Relaxed structures: AlOCl

In AlOCl, one O atom in 8 was replaced by N or P. All runs used one cell of 24 atoms, in which the atoms and the lattice relaxed.

N substituting for O in AlOCl (Pmmn), 1 in 8, spin-polarized, relaxed in PBE+D3(BJ) (VASP):
{"group": "Fmm2", "cell": {"a": 7.346, "b": 12.72, "c": 15.459}, "sites": [["Al", "8b", 0.25, 0.25, 0.1785], ["Al", "8c", 0, 0.1266, 0.5696], ["Al", "8c", 0, 0.1301, 0.0768], ["Al", "8d", 0.2455, 0, 0.6749], ["Cl", "4a", 0, 0, 0.4622], ["Cl", "4a", 0, 0, 0.9721], ["Cl", "8c", 0, 0.2483, 0.9632], ["Cl", "16e", 0.2481, 0.1241, 0.7856], ["N", "4a", 0, 0, 0.1515], ["O", "4a", 0, 0, 0.6475], ["O", "8c", 0, 0.2493, 0.1524], ["O", "16e", 0.246, 0.1288, 0.5984]]}

P substituting for O in AlOCl (Pmmn), 1 in 8, spin-polarized, relaxed in PBE+D3(BJ) (VASP):
{"group": "Fmm2", "cell": {"a": 7.707, "b": 12.573, "c": 15.591}, "sites": [["Al", "8b", 0.25, 0.25, 0.1735], ["Al", "8c", 0, 0.1259, 0.0742], ["Al", "8c", 0, 0.1293, 0.5664], ["Al", "8d", 0.2195, 0, 0.6764], ["Cl", "4a", 0, 0, 0.4601], ["Cl", "4a", 0, 0, 0.9694], ["Cl", "8c", 0, 0.2473, 0.9613], ["Cl", "16e", 0.2069, 0.131, 0.7845], ["O", "4a", 0, 0, 0.6405], ["O", "8c", 0, 0.2467, 0.1464], ["O", "16e", 0.2447, 0.127, 0.5975], ["P", "4a", 0, 0, 0.2054]]}
